Relaxed structures: KInTe2

Films of KInTe2 with (101) faces were cut to different thicknesses. Each has the bulk's composition, and bare surfaces. The in-plane lattice was held at the bulk's, and all atoms relaxed.

The (101) surface of KInTe2 (I4/mcm), 11.4 Å film, relaxed in PBE (GPAW):
16
Lattice="7.2433 -0.0002 0 -1.9031 6.9888 0 0 0 22.4021" pbc="T T F"
Te 2.687 1.57 6.287
K 0.734 4.977 6.652
Te 4.483 5.583 7.425
In 5.007 1.031 7.454
Te 6.437 2.512 9.357
K 2.747 3.309 9.684
In -1.71 6.835 9.762
Te 1.081 6.584 10.192
Te 4.628 5.658 12.211
In 0.175 5.407 12.641
K 4.865 1.944 12.718
Te 1.175 2.741 13.045
In 2.604 4.222 14.948
Te 1.226 6.659 14.977
K 6.877 0.276 15.75
Te 4.925 3.683 16.115
